Relaxed structures: Sc6PtTe2

One point defect at a time was put into Sc6PtTe2: Pt-on-Sc antisite (11-fold site); Te vacancy; N interstitial. The perfect cell has 27 atoms. Its lattice was held, and the atoms relaxed.

Sc6PtTe2 (P31m), relaxed in r2SCAN:
{"group": "P31m", "cell": {"a": 7.792, "c": 3.803}, "sites": [["Pt", "1a", 0, 0, 0.9999], ["Sc", "3c", 0, 0.3922, 0], ["Sc", "3c", 0, 0.7548, 0.5], ["Te", "2b", "1/3", "2/3", 0.5001]]}

Sc6PtTe2 (P31m), relaxed in PBEsol:
{"group": "P31m", "cell": {"a": 7.725, "c": 3.737}, "sites": [["Pt", "1a", 0, 0, 0.0001], ["Sc", "3c", 0, 0.2476, 0.5], ["Sc", "3c", 0, 0.6061, 0], ["Te", "2b", "1/3", "2/3", 0.4999]]}

A neutral Pt-on-Sc antisite (11-fold site) in Sc6PtTe2 (P31m), 27-atom cell, relaxed in r2SCAN:
27
Lattice="7.7925 0 3.8034 -3.8962 6.7485 3.8034 -3.8962 -6.7485 3.8034" pbc="T T T"
Sc -0.826 -1.592 1.609
Sc 1.792 -0.08 1.609
Sc -0.976 1.69 1.784
Sc -2.262 -4.097 3.747
Sc 1.459 -2.528 3.66
Sc 4.679 -0.09 3.747
Sc -2.827 -0.058 3.805
Sc 1.464 2.419 3.805
Sc -2.273 3.937 3.751
Pt 0.094 -0.164 3.883
Te -0.193 -4.632 5.693
Te -3.656 -2.303 5.728
Te 4.108 -2.149 5.693
Sc -0.903 1.563 5.655
Te 3.823 2.014 5.728
Te -3.862 2.22 5.665
Te 0.009 4.455 5.665
Sc 2.654 -4.597 5.97
Sc -0.759 -1.691 6.056
Sc 1.844 -0.189 6.056
Sc -3.033 -0.007 7.619
Sc 1.523 2.623 7.619
Pt 1.288 -2.23 7.763
Pt -0.274 0.474 7.947
Sc -0.825 -1.778 9.408
Sc 1.952 -0.175 9.408
Pt -0.125 0.216 11.164

A neutral Pt-on-Sc antisite (11-fold site) in Sc6PtTe2 (P31m), 27-atom cell, relaxed in PBEsol:
27
Lattice="7.7249 0 3.7367 -3.8624 6.6899 3.7367 -3.8624 -6.6899 3.7367" pbc="T T T"
Sc -0.852 -1.605 1.635
Sc 1.816 -0.064 1.635
Sc -0.987 1.709 1.744
Sc 1.471 -2.547 3.626
Sc -2.245 -4.037 3.689
Sc 4.619 -0.074 3.689
Sc -2.854 -0.049 3.736
Sc 1.469 2.447 3.736
Sc -2.265 3.924 3.685
Pt 0.083 -0.144 3.789
Sc -0.916 1.587 5.546
Te -0.148 -4.565 5.589
Te -3.653 -2.274 5.625
Te 4.028 -2.154 5.589
Te 3.796 2.027 5.625
Te -3.832 2.206 5.566
Te 0.005 4.421 5.566
Sc 2.693 -4.664 5.808
Sc -0.775 -1.678 5.908
Sc 1.841 -0.168 5.908
Sc -3.027 -0.01 7.478
Sc 1.522 2.617 7.478
Pt 1.28 -2.216 7.663
Pt -0.215 0.373 7.738
Sc -0.853 -1.764 9.268
Sc 1.954 -0.143 9.268
Pt -0.09 0.157 11.012

A neutral Te vacancy in Sc6PtTe2 (P31m), 27-atom cell, relaxed in r2SCAN:
{"group": "R3", "cell": {"a": 13.497, "c": 11.41}, "sites": [["Pt", "9b", 0.016, 0.3373, 0.9995], ["Sc", "9b", 0.0678, 0.8669, 0.6676], ["Sc", "9b", 0.0724, 0.8685, 0.3376], ["Sc", "9b", 0.0751, 0.8651, 0.9948], ["Sc", "9b", 0.1597, 0.4144, 0.4965], ["Sc", "9b", 0.1621, 0.4155, 0.1778], ["Sc", "9b", 0.169, 0.4206, 0.8252], ["Te", "3a", 0, 0, 0.4968], ["Te", "3a", 0, 0, 0.8399], ["Te", "9b", 0.0006, 0.6686, 0.4999]]}

A neutral Te vacancy in Sc6PtTe2 (P31m), 27-atom cell, relaxed in PBEsol:
{"group": "R3", "cell": {"a": 13.38, "c": 11.21}, "sites": [["Pt", "9b", 0.0112, 0.3349, 0.9997], ["Sc", "9b", 0.0687, 0.8671, 0.6675], ["Sc", "9b", 0.0707, 0.8678, 0.3365], ["Sc", "9b", 0.0736, 0.8652, 0.9957], ["Sc", "9b", 0.162, 0.4152, 0.4963], ["Sc", "9b", 0.1641, 0.4156, 0.1752], ["Sc", "9b", 0.1701, 0.4218, 0.8279], ["Te", "3a", 0, 0, 0.4976], ["Te", "3a", 0, 0, 0.8393], ["Te", "9b", 0.0003, 0.6678, 0.4999]]}

A neutral N interstitial in Sc6PtTe2 (P31m), 27-atom cell, relaxed in r2SCAN:
28
Lattice="7.7925 0 3.8034 -3.8962 6.7485 3.8034 -3.8962 -6.7485 3.8034" pbc="T T T"
Sc -0.956 -1.643 1.941
Sc 1.951 0.035 1.941
Sc -0.94 1.686 1.935
Sc -2.341 -4.064 3.847
Sc 1.709 -2.903 3.777
Pt 0.083 -0.086 3.77
Sc -3.093 0.039 3.788
Sc 4.74 0.024 3.847
Sc 1.563 2.727 3.788
Sc -2.351 4.13 3.79
Pt -3.821 6.676 3.875
Sc -0.973 1.742 5.462
Te -4.004 2.273 5.619
Te 0.083 4.633 5.619
Te -3.864 -2.181 5.712
Sc -0.924 -1.623 5.654
Sc 1.917 0.017 5.654
Te 3.871 2.285 5.712
Te -0.02 -4.454 5.78
Te 3.917 -2.181 5.78
Sc 2.944 -5.041 5.901
Sc 1.518 -2.572 7.648
Pt 0.034 -0.002 7.578
Sc -2.862 0.237 7.584
N -1.086 1.939 7.587
Sc 1.275 2.625 7.584
Sc -0.908 -1.6 9.531
Sc 1.889 0.015 9.531

A neutral N interstitial in Sc6PtTe2 (P31m), 27-atom cell, relaxed in PBEsol:
28
Lattice="7.7249 0 3.7367 -3.8624 6.6899 3.7367 -3.8624 -6.6899 3.7367" pbc="T T T"
Sc -0.945 -1.647 1.895
Sc 1.948 0.023 1.895
Sc -0.942 1.689 1.893
Sc 1.692 -2.874 3.712
Pt 0.071 -0.067 3.704
Sc -3.064 0.03 3.723
Sc 1.556 2.697 3.723
Sc -2.324 4.082 3.716
Sc -2.301 -4.02 3.78
Sc 4.681 0.011 3.78
Pt -3.802 6.641 3.8
Sc -0.977 1.75 5.352
Te -3.962 2.252 5.513
Te 0.08 4.586 5.513
Te -3.824 -2.168 5.614
Sc -0.909 -1.625 5.58
Sc 1.911 0.003 5.58
Te 3.838 2.256 5.614
Te -0.017 -4.425 5.682
Te 3.89 -2.169 5.683
Sc 2.904 -4.973 5.821
Sc 1.519 -2.573 7.518
Pt 0.008 0.043 7.454
Sc -2.875 0.23 7.451
N -1.077 1.923 7.456
Sc 1.288 2.633 7.451
Sc -0.902 -1.606 9.348
Sc 1.891 0.007 9.348
